Relaxed structures: Y8Si3Te3Se

One point defect at a time was put into Y8Si3Te3Se: Se-on-Si antisite; Y vacancy (6-fold site); Te vacancy. The perfect cell has 30 atoms. Its lattice was held, and the atoms relaxed.

Y8Si3Te3Se (R-3m), relaxed in r2SCAN+D3(BJ)-ATM:
{"group": "R-3m", "cell": {"a": 8.341, "c": 20.807}, "sites": [["Se", "3b", 0, 0, 0.5], ["Si", "9d", 0, 0.5, 0.5], ["Te", "9e", 0, 0.5, 0], ["Y", "6c", 0, 0, 0.2397], ["Y", "18h", 0.0136, 0.5068, 0.7581]]}

A neutral Se-on-Si antisite in Y8Si3Te3Se (R-3m), 30-atom cell, relaxed in r2SCAN:
{"group": "C2/m", "cell": {"a": 14.505, "b": 8.374, "c": 14.756, "beta": 109.13}, "sites": [["Se", "2b", 0, 0.5, 0], ["Se", "2c", 0, 0, 0.5], ["Se", "2d", 0, 0.5, 0.5], ["Si", "2a", 0, 0, 0], ["Si", "4e", 0.25, 0.25, 0], ["Si", "4f", 0.25, 0.25, 0.5], ["Te", "4i", 0.2494, 0.5, 0.2483], ["Te", "8j", 0.0004, 0.2519, 0.7484], ["Y", "4i", 0.13, 0, 0.8912], ["Y", "4i", 0.1354, 0.5, 0.3909], ["Y", "4i", 0.1359, 0, 0.3869], ["Y", "4i", 0.1364, 0.5, 0.8873], ["Y", "8j", 0.1234, 0.2406, 0.1119], ["Y", "8j", 0.1273, 0.2529, 0.6131]]}

A neutral Se-on-Si antisite in Y8Si3Te3Se (R-3m), 30-atom cell, relaxed in PBEsol:
{"group": "C2/m", "cell": {"a": 14.295, "b": 8.253, "c": 14.539, "beta": 109.13}, "sites": [["Se", "2a", 0, 0, 0], ["Se", "2b", 0, 0.5, 0], ["Se", "2c", 0, 0, 0.5], ["Si", "2d", 0, 0.5, 0.5], ["Si", "4e", 0.25, 0.25, 0], ["Si", "4f", 0.25, 0.25, 0.5], ["Te", "4i", 0.2495, 0, 0.7483], ["Te", "8j", 0.0003, 0.2484, 0.2488], ["Y", "4i", 0.1296, 0.5, 0.39], ["Y", "4i", 0.1341, 0, 0.8898], ["Y", "4i", 0.1346, 0.5, 0.8861], ["Y", "4i", 0.1351, 0, 0.3866], ["Y", "8j", 0.1234, 0.2582, 0.6128], ["Y", "8j", 0.1261, 0.2477, 0.1134]]}

A neutral Se-on-Si antisite in Y8Si3Te3Se (R-3m), 30-atom cell, relaxed in r2SCAN+D3(BJ)-ATM:
{"group": "C2/m", "cell": {"a": 14.448, "b": 8.341, "c": 14.684, "beta": 109.15}, "sites": [["Se", "2b", 0, 0.5, 0], ["Se", "2c", 0, 0, 0.5], ["Se", "2d", 0, 0.5, 0.5], ["Si", "2a", 0, 0, 0], ["Si", "4e", 0.25, 0.25, 0], ["Si", "4f", 0.25, 0.25, 0.5], ["Te", "4i", 0.2494, 0.5, 0.2483], ["Te", "8j", 0.0004, 0.2519, 0.7484], ["Y", "4i", 0.1299, 0, 0.891], ["Y", "4i", 0.1352, 0.5, 0.3907], ["Y", "4i", 0.1359, 0, 0.3865], ["Y", "4i", 0.1364, 0.5, 0.8869], ["Y", "8j", 0.1236, 0.2404, 0.1124], ["Y", "8j", 0.1274, 0.2534, 0.6135]]}

A neutral Y vacancy (6-fold site) in Y8Si3Te3Se (R-3m), 30-atom cell, relaxed in r2SCAN:
{"group": "R3m", "cell": {"a": 8.374, "c": 41.824}, "sites": [["Se", "3a", 0, 0, 0.2497], ["Se", "3a", 0, 0, 0.7499], ["Si", "9b", 0.0007, 0.5004, 0.7504], ["Si", "9b", 0.1682, 0.3365, 0.5821], ["Te", "9b", 0.0006, 0.5003, 0.9999], ["Te", "9b", 0.0088, 0.5044, 0.5008], ["Y", "3a", 0, 0, 0.1229], ["Y", "3a", 0, 0, 0.3805], ["Y", "3a", 0, 0, 0.6196], ["Y", "9b", 0.012, 0.506, 0.1219], ["Y", "9b", 0.0172, 0.5086, 0.6195], ["Y", "9b", 0.174, 0.3479, 0.2118], ["Y", "9b", 0.1741, 0.3482, 0.7128]]}

A neutral Y vacancy (6-fold site) in Y8Si3Te3Se (R-3m), 30-atom cell, relaxed in PBEsol:
{"group": "R3m", "cell": {"a": 8.253, "c": 41.207}, "sites": [["Se", "3a", 0, 0, 0.25], ["Se", "3a", 0, 0, 0.7503], ["Si", "9b", 0.0098, 0.5049, 0.7521], ["Si", "9b", 0.1674, 0.3348, 0.5828], ["Te", "9b", 0.0017, 0.5009, 0.0003], ["Te", "9b", 0.1737, 0.3474, 0.8319], ["Y", "3a", 0, 0, 0.3809], ["Y", "3a", 0, 0, 0.6199], ["Y", "3a", 0, 0, 0.8763], ["Y", "9b", 0.0113, 0.5057, 0.1223], ["Y", "9b", 0.0131, 0.5066, 0.6207], ["Y", "9b", 0.1722, 0.3443, 0.2113], ["Y", "9b", 0.1734, 0.3468, 0.7129]]}

A neutral Y vacancy (6-fold site) in Y8Si3Te3Se (R-3m), 30-atom cell, relaxed in r2SCAN+D3(BJ)-ATM:
{"group": "R3m", "cell": {"a": 8.341, "c": 41.614}, "sites": [["Se", "3a", 0, 0, 0.2497], ["Se", "3a", 0, 0, 0.7499], ["Si", "9b", 0.0009, 0.5005, 0.7505], ["Si", "9b", 0.1688, 0.3376, 0.582], ["Te", "9b", 0.0003, 0.5002, 0.9998], ["Te", "9b", 0.0102, 0.5051, 0.501], ["Y", "3a", 0, 0, 0.1231], ["Y", "3a", 0, 0, 0.3804], ["Y", "3a", 0, 0, 0.6195], ["Y", "9b", 0.0122, 0.5061, 0.122], ["Y", "9b", 0.0171, 0.5085, 0.6197], ["Y", "9b", 0.1739, 0.3478, 0.2115], ["Y", "9b", 0.1741, 0.3483, 0.7127]]}

A neutral Te vacancy in Y8Si3Te3Se (R-3m), 30-atom cell, relaxed in r2SCAN:
{"group": "C2/m", "cell": {"a": 14.505, "b": 8.374, "c": 14.756, "beta": 109.13}, "sites": [["Se", "4i", 0.2497, 0, 0.7475], ["Si", "4i", 0.2488, 0.5, 0.7446], ["Si", "8j", 0.0003, 0.2494, 0.7479], ["Te", "2b", 0, 0.5, 0], ["Te", "4e", 0.25, 0.25, 0], ["Te", "4f", 0.25, 0.25, 0.5], ["Y", "4i", 0.1134, 0.5, 0.364], ["Y", "4i", 0.1146, 0, 0.8602], ["Y", "4i", 0.1181, 0, 0.3627], ["Y", "4i", 0.1202, 0.5, 0.8579], ["Y", "8j", 0.1233, 0.2588, 0.6337], ["Y", "8j", 0.1263, 0.2395, 0.1395]]}

A neutral Te vacancy in Y8Si3Te3Se (R-3m), 30-atom cell, relaxed in PBEsol:
{"group": "C2/m", "cell": {"a": 14.295, "b": 8.253, "c": 14.539, "beta": 109.13}, "sites": [["Se", "4i", 0.2493, 0, 0.7476], ["Si", "4i", 0.2484, 0.5, 0.744], ["Si", "8j", 0.0001, 0.2494, 0.7481], ["Te", "2b", 0, 0.5, 0], ["Te", "4e", 0.25, 0.25, 0], ["Te", "4f", 0.25, 0.25, 0.5], ["Y", "4i", 0.1151, 0.5, 0.3646], ["Y", "4i", 0.1159, 0, 0.8612], ["Y", "4i", 0.1183, 0, 0.3638], ["Y", "4i", 0.1205, 0.5, 0.8593], ["Y", "8j", 0.1227, 0.2576, 0.6326], ["Y", "8j", 0.1269, 0.2408, 0.1386]]}

A neutral Te vacancy in Y8Si3Te3Se (R-3m), 30-atom cell, relaxed in r2SCAN+D3(BJ)-ATM:
{"group": "C2/m", "cell": {"a": 14.448, "b": 8.341, "c": 14.684, "beta": 109.15}, "sites": [["Se", "4i", 0.2495, 0, 0.7475], ["Si", "4i", 0.2486, 0.5, 0.7442], ["Si", "8j", 0.0003, 0.2494, 0.7479], ["Te", "2b", 0, 0.5, 0], ["Te", "4e", 0.25, 0.25, 0], ["Te", "4f", 0.25, 0.25, 0.5], ["Y", "4i", 0.1135, 0.5, 0.3644], ["Y", "4i", 0.1147, 0, 0.8606], ["Y", "4i", 0.1179, 0, 0.3633], ["Y", "4i", 0.1203, 0.5, 0.8581], ["Y", "8j", 0.1227, 0.2583, 0.6329], ["Y", "8j", 0.1263, 0.2392, 0.1392]]}
